Relaxed structures: C

Biaxial strain was applied to pure C in the (0001) plane. Positive strain is tensile. The atoms and the rest of the lattice relaxed, so that the only stress is the imposed one.

C (P63/mmc), -0.8% biaxial strain in the (0001) plane, relaxed in PBE (VASP):
{"group": "P6_3/mmc", "cell": {"a": 2.493, "c": 4.183}, "sites": [["C", "4f", "1/3", "2/3", 0.5628]]}

C (P63/mmc), +0.8% biaxial strain in the (0001) plane, relaxed in PBE (VASP):
{"group": "P6_3/mmc", "cell": {"a": 2.533, "c": 4.181}, "sites": [["C", "4f", "1/3", "2/3", 0.5627]]}

C (P63/mmc), +1.6% biaxial strain in the (0001) plane, relaxed in PBE (VASP):
{"group": "P6_3/mmc", "cell": {"a": 2.553, "c": 4.181}, "sites": [["C", "4f", "1/3", "2/3", 0.5626]]}

C (P63/mmc), +1.6% biaxial strain in the (0001) plane, other dimensions held, relaxed in PBE (VASP):
{"group": "P6_3/mmc", "cell": {"a": 2.553, "c": 4.182}, "sites": [["C", "4f", "1/3", "2/3", 0.5626]]}
